Trigonal InB5P2Sb4 from first principles

InB5P2Sb4 was derived from InGa5As2Sb4 (P3m1; itself made from GaSb by substitution) by replacing Ga by B, then replacing As by P.

We optimised the atoms and lattice with plane-wave r2SCAN in VASP, keeping the symmetry. For comparison we relaxed it with PBEsol (VASP) and the machine-learned potential MACE-MPA-0.

Computing times, on virtual CPUs of a shared Intel Xeon server
Method | k-points | One run
r2SCAN (VASP) | 9×9×2 | not given
r2SCAN (GPAW) | 9×9×2 | 3.5 min on 8 CPUs
PBEsol (VASP) | 9×9×2 | not given
MS2 (VASP) | 9×9×2 | not given
MACE-MPA-0 | n/a | under 1 s on 1 CPU
One run is the wall time to compute the 12-atom cell from scratch, at fixed geometry with those k-points, plus any analysis of its bands, orbitals and charges, which differs between methods.

The formation energy's elemental references include orthorhombic P. The density of states is a broadened average over interpolated bands, and can be 20% or more from the value at the Fermi level itself.

The crystal is trigonal (P3m1). Its primitive cell in extended XYZ format, in Å:
12
Lattice="1.852 -3.2077 0 -3.7039 0 0 0 0 -18.3968" pbc="T T T"
B 0 0 -18.243
B -1.852 -1.069 -15.704
B 0 -2.138 -12.655
B -1.852 -1.069 -5.951
B 0 -2.138 -2.895
P -1.852 -1.069 -17.649
P -1.852 -1.069 -7.898
In 0 0 -9.068
Sb 0 -2.138 -14.931
Sb 0 0 -11.884
Sb 0 -2.138 -5.168
Sb 0 0 -2.133

Property | r2SCAN | PBEsol | MACE-MPA-0
Formation energy (eV/atom) | 0.215 | 0.273 | 0.269
Volume per atom (Å³) | 18.21 | 17.92 | 18.61
Bulk modulus (GPa) | n/a | n/a | 110
Density of states within 0.4 eV of E_F (states/eV per atom) | 0.07 | 0.09 | n/a

It has no band gap in r2SCAN.

At 0 K, MACE-MPA-0 finds no imaginary vibration in a supercell of 48 atoms. In r2SCAN it is unstable against its elements.